Trigonal Mg2BeCd3S6 from first principles

Mg2BeCd3S6 was derived from Mg2BeCd3Te6 (P3m1; itself made from CdTe by substitution) by replacing Te by S.

We optimised the atoms and lattice with plane-wave r2SCAN in VASP, keeping the symmetry. For comparison we relaxed it with the hybrid HSE06 (VASP) and PBEsol (VASP).

Computing times, on virtual CPUs of a shared AMD EPYC server
Method | k-points | One run
r2SCAN (VASP) | 8×8×1 | not given
PBEsol (VASP) | 8×8×1 | not given
GLLB-SC (GPAW) | 8×8×1 | 2.2 min on 2 CPUs
DD-r2SCANH (VASP) | 4×4×1 | not given
HSE06 (VASP) | 4×4×1 | not given
One run is the wall time to compute the 12-atom cell from scratch, at fixed geometry with those k-points, plus any analysis of its bands, orbitals and charges, which differs between methods. One run of DD-r2SCANH (VASP) leaves out the run for its permittivity. Semilocal runs correct the energies, forces and stresses of HSE06 (VASP) for a coarse k-mesh, and a single run's time leaves them out.

A machine-learned potential finds that this structure, once disturbed, distorts and gains at least 21 meV per atom. The formation energy's elemental references include the S8 molecule. The HSE06 k-mesh is coarse, which can put its gap about 0.05 eV off.

The crystal is trigonal (P3m1). Its primitive cell in extended XYZ format, in Å:
12
Lattice="-1.9916 3.4496 0 -1.9916 -3.4496 0 0 0 19.7912" pbc="T T T"
Be -1.992 -1.15 13.272
Mg 0 0 10.218
Mg -1.992 1.15 16.15
Cd 0 0 19.597
Cd -1.992 -1.15 3.335
Cd -1.992 1.15 6.869
S 0 0 2.323
S -1.992 -1.15 5.854
S -1.992 1.15 9.394
S 0 0 12.661
S -1.992 -1.15 15.341
S -1.992 1.15 18.577

Property | Method and value
Band gap (eV) | r2SCAN gives 2.04, HSE06 gives 2.63, PBEsol gives 1.52
Formation energy (eV/atom) | r2SCAN gives −1.074, HSE06 gives −0.999, PBEsol gives −0.888
Volume per atom (Å³) | r2SCAN gives 22.66, HSE06 gives 22.69, PBEsol gives 22.28
Bulk modulus (GPa) | r2SCAN gives 63, PBEsol gives 63

In r2SCAN the gap is direct; the valence edge is mainly S p; the conduction edge is mainly Cd s and S s.

At 0 K, PBEsol finds no imaginary vibration at the zone centre, though the machine-learned potential PET-OMat-S finds it unstable, with imaginary vibration in a supercell of 48 atoms (down to 90i cm⁻¹).